TaGaF6 (Fm-3m)

The starting structure is a calculated one, made by putting other elements into a structure from the Materials Project or the Crystallography Open Database and relaxing it with the learned potential PET-OMat.

Method
HSE06: hybrid DFT (our DFT code), gave the structure
r2SCAN: meta-GGA DFT (our DFT code), relaxed for itself
r2SCAN+SOC: meta-GGA DFT (our DFT code), relaxed for itself
SevenNet-l3i5: machine-learned potential, relaxed for itself

Computing times, on virtual CPUs of a shared AMD EPYC server
Method | k-points | One run
HSE06 (our DFT code) | 5×5×5 | 38 s on 2 CPUs
HSE06 (VASP) | 3×3×3 | not given
r2SCAN (our DFT code) | 5×5×5 | 11 s on 1 CPU
MS-PBEl (VASP) | 5×5×5 | not given
r2SCAN+SOC (our DFT code) | 5×5×5 | 39 s on 1 CPU
r2SCANh (our DFT code) | 3×3×3 | 40 s on 1 CPU
HSE06+BSE (VASP) | 4×4×4 | not given
SevenNet-l3i5 | n/a | under 1 s on 1 CPU
One run is the wall time to compute the 8-atom cell from scratch, at fixed geometry with those k-points, plus any analysis of its bands, orbitals and charges, which differs between methods. Semilocal runs correct the energies, forces and stresses of HSE06 (VASP) and r2SCANh (our DFT code) for a coarse k-mesh, and a single run's time leaves them out. The time of a method with +BSE in its name includes its semilocal bands and screening, but not the run whose gap it borrows.

Structure
The crystal is cubic (Fm-3m). Its primitive cell in fractional coordinates:
a, b, c = 6.475, 6.475, 6.475 Å; α, β, γ = 60°, 60°, 60°
F 0.708 0.292 0.292
F 0.292 0.708 0.708
F 0.292 0.708 0.292
F 0.708 0.292 0.708
F 0.292 0.292 0.708
F 0.708 0.708 0.292
Ga 0 0 0
Ta 0.5 0.5 0.5

Ta has 6 F at 1.90 Å; Ga has 6 F at 2.67 Å.

Properties
Property | Method and value
Band gap (eV) | HSE06 gives 5.71, r2SCAN gives 4.53, r2SCAN+SOC gives 4.41
Formation energy (eV/atom) | HSE06 gives −2.999, r2SCAN gives −3.035, r2SCAN+SOC gives −3.032, SevenNet-l3i5 gives −2.936
Volume per atom (Å³) | HSE06 gives 23.99, r2SCAN gives 23.21, r2SCAN+SOC gives 23.19, SevenNet-l3i5 gives 23.01
Bulk modulus (GPa) | SevenNet-l3i5 gives 34
Harmonic-mean electron mass (m_e) | r2SCAN gives 3.287
Harmonic-mean hole mass (m_e) | r2SCAN gives 1.02, r2SCAN+SOC gives 1.02
Shear modulus (GPa) | SevenNet-l3i5 gives 6

In HSE06 the gap is direct. Local-orbital PBEsol in the program CP2K disagrees on the harmonic-mean electron mass, giving 2.383 m_e. Excitons were added by the Bethe-Salpeter equation (HSE06+BSE, in VASP), on r2SCAN bands moved rigidly to the gap of HSE06. In tests, such excitons' binding energies lay 10 to 90% above those of published calculations. The ions are held still. In a polar crystal their screening weakens the real binding, at times severalfold if it is well under 1 eV. The equation's k-mesh and limited bands can put its refractive index 5% off, or 10% near the absorption edge. HSE06's gap is often 1 to 3 eV too narrow in a wide-gap crystal, and about 1 eV in a thin film, which puts the excitons too low by as much, and an index up to 15% too high. In HSE06+BSE, the lowest direct exciton's binding energy is 2.00 eV and the mean refractive index at 589 nm is 1.62. The binding energy counts from the smallest direct gap, and that exciton is dark or weak.

Stability
At 0 K, PBEsol in the program VASP finds it unstable, with imaginary vibration at the zone centre (down to 33i cm⁻¹).